Relaxed structures: Cs3BiSbBr9

One point defect at a time was put into Cs3BiSbBr9: Br vacancy (next to 1 Sb); Cs interstitial. The perfect cell has 28 atoms. Its lattice was held, and the atoms relaxed.

A neutral Br vacancy (next to 1 Sb) in Cs3BiSbBr9 (P3m1), 28-atom cell, spin-polarized, relaxed in PBE (Quantum ESPRESSO):
27
Lattice="8.1767 0 0 -4.0884 7.0813 0 0 0 20.0244" pbc="T T T"
Br 2.419 0.952 0.287
Br 4.473 4.511 0.287
Sb -3.871 6.956 2.029
Cs 4.19 2.302 3.326
Br 0.113 2.184 3.391
Br 2.253 5.891 3.391
Br 3.778 0.197 6.466
Br 5.807 3.711 6.466
Cs 8.037 0.081 6.699
Br 1.795 3.684 6.878
Bi 3.937 2.448 8.118
Br 6.167 1.16 9.713
Cs -0.124 4.793 9.954
Br 2.12 1.152 10.103
Br 4.15 4.669 10.103
Sb 8.061 0.067 11.815
Br -0.185 2.349 13.209
Br 1.962 6.067 13.209
Br -2.34 6.072 13.411
Cs 3.935 2.449 13.52
Br 4.077 0.031 16.645
Br 6.1 3.534 16.645
Cs -4.037 7.051 16.694
Br 2.102 3.507 16.83
Bi 4.249 2.268 18.279
Br 6.403 1.024 19.77
Cs 0.17 4.623 19.767

A neutral Cs interstitial in Cs3BiSbBr9 (P3m1), 28-atom cell, spin-polarized, relaxed in PBE (Quantum ESPRESSO):
29
Lattice="8.1767 0 0 -4.0884 7.0813 0 0 0 20.0244" pbc="T T T"
Br 4.025 4.605 0.047
Br 5.752 0.825 0.099
Sb 0.127 0.157 1.47
Br -1.427 6.601 2.286
Br 0.028 2.767 2.453
Cs 4.472 2.704 3.135
Br 3.29 6.193 3.908
Cs 0.183 5.087 4.902
Br 2.395 2.618 6.205
Br -1.919 3.376 6.943
Cs 0 0.172 7.282
Br 0.48 6.727 7.799
Bi 4.046 2.316 8.519
Br 3.603 4.863 9.909
Br 1.88 1.278 10.22
Cs -0.176 4.664 10.633
Br 5.908 1.732 10.663
Sb 3.874 7.069 12.049
Br -2.428 5.737 13.409
Br 1.793 5.829 13.444
Br 0.024 2.138 13.621
Cs 3.805 2.307 13.572
Cs 3.721 6.882 16.455
Br -0.123 7.047 16.521
Br 6.043 3.35 16.645
Br 2.099 3.664 16.556
Bi 3.966 2.287 18.107
Br 1.343 1.222 19.213
Cs -0.134 4.709 19.379
